Relaxed structures: Ru2Ge3

Biaxial strain was applied to Ru2Ge3 in the (10-10) plane. Positive strain is tensile. The atoms and the rest of the lattice relaxed, so that the only stress is the imposed one.

Ru2Ge3 (R-3c), relaxed in HSE06 (VASP):
{"group": "R-3c", "cell": {"a": 5.554, "c": 18.777}, "sites": [["Ge", "18e", 0, 0.3557, 0.75], ["Ru", "12c", 0, 0, 0.168]]}

Ru2Ge3 (R-3c), relaxed in PBEsol (VASP):
{"group": "R-3c", "cell": {"a": 5.545, "c": 18.814}, "sites": [["Ge", "18e", 0, 0.3569, 0.75], ["Ru", "12c", 0, 0, 0.1685]]}

Ru2Ge3 (R-3c), relaxed in r2SCAN (VASP):
{"group": "R-3c", "cell": {"a": 5.599, "c": 18.775}, "sites": [["Ge", "18e", 0, 0.355, 0.75], ["Ru", "12c", 0, 0, 0.1679]]}

Ru2Ge3 (R-3c), -0.5% biaxial strain in the (10-10) plane, relaxed in HSE06 (VASP):
{"group": "C2/c", "cell": {"a": 9.664, "b": 5.525, "c": 7.013, "beta": 117.34}, "sites": [["Ge", "4e", 0, 0.1074, 0.75], ["Ge", "8f", 0.1781, 0.4273, 0.2503], ["Ru", "8f", 0.0819, 0.25, 0.4957]]}

Ru2Ge3 (R-3c), -0.5% biaxial strain in the (10-10) plane, relaxed in PBEsol (VASP):
{"group": "C2/c", "cell": {"a": 9.654, "b": 5.517, "c": 7.021, "beta": 117.28}, "sites": [["Ge", "4e", 0, 0.1087, 0.75], ["Ge", "8f", 0.1787, 0.4278, 0.2503], ["Ru", "8f", 0.0814, 0.25, 0.4942]]}

Ru2Ge3 (R-3c), -0.5% biaxial strain in the (10-10) plane, relaxed in r2SCAN (VASP):
{"group": "C2/c", "cell": {"a": 9.749, "b": 5.572, "c": 7.022, "beta": 117.56}, "sites": [["Ge", "4e", 0, 0.1068, 0.25], ["Ge", "8f", 0.1777, 0.4268, 0.7502], ["Ru", "8f", 0.0822, 0.2499, 0.9961]]}

Ru2Ge3 (R-3c), +0.5% biaxial strain in the (10-10) plane, relaxed in HSE06 (VASP):
{"group": "C2/c", "cell": {"a": 9.57, "b": 5.581, "c": 7.055, "beta": 116.88}, "sites": [["Ge", "4e", 0, 0.104, 0.25], ["Ge", "8f", 0.1776, 0.4284, 0.7498], ["Ru", "8f", 0.0819, 0.25, 0.9961]]}

Ru2Ge3 (R-3c), +0.5% biaxial strain in the (10-10) plane, relaxed in PBEsol (VASP):
{"group": "C2/c", "cell": {"a": 9.554, "b": 5.572, "c": 7.062, "beta": 116.81}, "sites": [["Ge", "4e", 0, 0.105, 0.25], ["Ge", "8f", 0.1781, 0.4291, 0.7498], ["Ru", "8f", 0.0815, 0.25, 0.9947]]}

Ru2Ge3 (R-3c), +0.5% biaxial strain in the (10-10) plane, relaxed in r2SCAN (VASP):
{"group": "C2/c", "cell": {"a": 9.652, "b": 5.628, "c": 7.062, "beta": 117.09}, "sites": [["Ge", "4e", 0, 0.1032, 0.25], ["Ge", "8f", 0.1772, 0.4278, 0.7495], ["Ru", "8f", 0.0821, 0.2501, 0.9966]]}

Ru2Ge3 (R-3c), +1% biaxial strain in the (10-10) plane, relaxed in HSE06 (VASP):
{"group": "C2/c", "cell": {"a": 9.527, "b": 5.609, "c": 7.076, "beta": 116.67}, "sites": [["Ge", "4e", 0, 0.1024, 0.25], ["Ge", "8f", 0.1773, 0.4289, 0.7495], ["Ru", "8f", 0.0819, 0.25, 0.9964]]}

Ru2Ge3 (R-3c), +1% biaxial strain in the (10-10) plane, relaxed in PBEsol (VASP):
{"group": "C2/c", "cell": {"a": 9.506, "b": 5.6, "c": 7.083, "beta": 116.58}, "sites": [["Ge", "4e", 0, 0.1032, 0.25], ["Ge", "8f", 0.1779, 0.4297, 0.7495], ["Ru", "8f", 0.0815, 0.2501, 0.995]]}

Ru2Ge3 (R-3c), +1% biaxial strain in the (10-10) plane, relaxed in r2SCAN (VASP):
{"group": "C2/c", "cell": {"a": 9.605, "b": 5.656, "c": 7.083, "beta": 116.86}, "sites": [["Ge", "4e", 0, 0.1017, 0.25], ["Ge", "8f", 0.177, 0.428, 0.7491], ["Ru", "8f", 0.0821, 0.2502, 0.9969]]}

Ru2Ge3 (R-3c), +1% biaxial strain in the (10-10) plane, other dimensions held, relaxed in HSE06 (VASP):
{"group": "C2/c", "cell": {"a": 9.618, "b": 5.609, "c": 7.09, "beta": 116.88}, "sites": [["Ge", "4e", 0, 0.103, 0.25], ["Ge", "8f", 0.1771, 0.4279, 0.7498], ["Ru", "8f", 0.0821, 0.2501, 0.9968]]}

Ru2Ge3 (R-3c), +1% biaxial strain in the (10-10) plane, other dimensions held, relaxed in PBEsol (VASP):
{"group": "C2/c", "cell": {"a": 9.603, "b": 5.6, "c": 7.097, "beta": 116.81}, "sites": [["Ge", "4e", 0, 0.1039, 0.25], ["Ge", "8f", 0.1776, 0.4284, 0.7497], ["Ru", "8f", 0.0817, 0.25, 0.9954]]}

Ru2Ge3 (R-3c), +1% biaxial strain in the (10-10) plane, other dimensions held, relaxed in r2SCAN (VASP):
{"group": "C2/c", "cell": {"a": 9.7, "b": 5.656, "c": 7.098, "beta": 117.1}, "sites": [["Ge", "4e", 0, 0.1022, 0.25], ["Ge", "8f", 0.1767, 0.4274, 0.7497], ["Ru", "8f", 0.0823, 0.2501, 0.9973]]}
